Relaxed structures: CdZnSe2

One point defect at a time was put into CdZnSe2: Cd vacancy; H interstitial. The perfect cell has 32 atoms. Its lattice was held, and the atoms relaxed.

CdZnSe2 (P-4m2), relaxed in LDA (GPAW):
{"group": "P-4m2", "cell": {"a": 4.065, "c": 5.832}, "sites": [["Cd", "1a", 0, 0, 0], ["Se", "2g", 0, 0.5, 0.2735], ["Zn", "1c", 0.5, 0.5, 0.5]]}

A neutral Cd vacancy in CdZnSe2 (P-4m2), 32-atom cell, spin-polarized, relaxed in LDA (GPAW):
{"group": "I-42m", "cell": {"a": 11.499, "c": 11.664}, "sites": [["Cd", "2b", 0, 0, 0.5], ["Cd", "4c", 0, 0.5, 0], ["Cd", "8i", 0.2395, 0.2395, 0.996], ["Se", "8i", 0.109, 0.109, 0.87], ["Se", "8i", 0.1286, 0.1286, 0.367], ["Se", "16j", 0.1249, 0.3728, 0.1376], ["Zn", "16j", 0.0039, 0.2445, 0.7514]]}

A neutral H interstitial in CdZnSe2 (P-4m2), 32-atom cell, relaxed in LDA (GPAW):
33
Lattice="8.1309 0 5.8322 0 8.1309 5.8322 -8.1309 0 5.8322" pbc="T T T"
Cd -0.002 0.038 0.049
Se 0.019 2.084 1.608
Zn 1.929 2.104 3.063
Se -1.936 0.057 4.169
Se 2.029 0.04 4.282
Cd -0.022 4.103 5.843
Cd 0.002 0.038 5.881
Cd 4.065 4.116 5.896
H -4.065 0.821 7.114
Se -0.019 2.084 7.44
Se 4.065 2.055 7.426
Se -4.065 6.08 7.443
Se 0.014 6.125 7.428
Se 4.065 6.182 7.482
Se -4.065 2.244 7.65
Zn 2.033 2.107 8.712
Zn 6.098 2.107 8.712
Zn -2.006 6.126 8.722
Zn 2.007 6.162 8.773
Zn -1.929 2.104 8.895
Se 1.936 0.057 10.001
Se -2.029 0.04 10.115
Se 2.023 4.109 10.056
Se 6.108 4.109 10.056
Se -6.098 4.157 10.129
Se -2.033 4.157 10.129
Cd -4.065 7.706 11.254
Cd 4.065 4.11 11.593
Cd 0.022 4.103 11.675
Cd 4.065 8.128 11.698
Se -0.014 6.125 13.26
Zn 2.006 6.126 14.554
Zn -2.007 6.162 14.605
